Tetragonal MgRuPd2 from first principles

This crystal was modelled from MgPtPd2 (P4/mmm) by replacing Pt by Ru.

Structure relaxed by r2SCAN in our DFT code. Relaxed separately: the hybrid HSE06 (our DFT code), PBEsol (our DFT code) and the machine-learned potential PET-OMat-S.

Computing times, on virtual CPUs of a shared AMD EPYC server
Method | k-points | One run
r2SCAN (our DFT code) | 10×10×10 | 42 s on 1 CPU
PBEsol (our DFT code) | 10×10×10 | 26 s on 1 CPU
rSCAN (VASP) | 10×10×10 | not given
MS1 (VASP) | 10×10×10 | not given
HSE06 (our DFT code) | 8×8×8 | 36 s on 4 CPUs
PET-OMat-S | n/a | under 1 s on 1 CPU
One run is the wall time to compute the 4-atom cell from scratch, at fixed geometry with those k-points, plus any analysis of its bands, orbitals and charges, which differs between methods.

HSE06 tends to make a metal's bands too wide and its moments too large, so a GGA is often nearer to measurement. The density of states is a broadened average over interpolated bands, and can be 20% or more from the value at the Fermi level itself.

The crystal is tetragonal (P4/mmm). Its primitive cell in JSON:
{"lattice_angstrom": [[-3.9101, 0.0, 0.0], [0.0, -3.9101, 0.0], [0.0, 0.0, 3.8776]], "species": ["Mg", "Pd", "Pd", "Ru"], "fractional": [[0.0, 0.0, 0.0], [0.0, 0.5, 0.5], [0.5, 0.0, 0.5], [0.5, 0.5, 0.0]]}

At 0 K, r2SCAN finds no imaginary vibration at the zone centre, though HSE06 finds almost no stiffness against one strain.

Property | Method and value
Formation energy (eV/atom) | r2SCAN gives −0.031, HSE06 gives −0.076, PBEsol gives −0.024, PET-OMat-S gives −0.062
Volume per atom (Å³) | r2SCAN gives 14.82, HSE06 gives 14.74, PBEsol gives 14.59, PET-OMat-S gives 15.26
Bulk modulus (GPa) | PBEsol gives 173, PET-OMat-S gives 142
Density of states at E_F (states/eV per atom) | r2SCAN gives 1.15, HSE06 gives 0.74, PBEsol gives 1.22
Shear modulus (GPa) | PBEsol gives 57, PET-OMat-S gives 48
Debye temperature from elasticity (K) | PBEsol gives 333, PET-OMat-S gives 307

It has no band gap in r2SCAN, and the states at the Fermi level are mainly Ru d and Pd d. It has none in HSE06 either.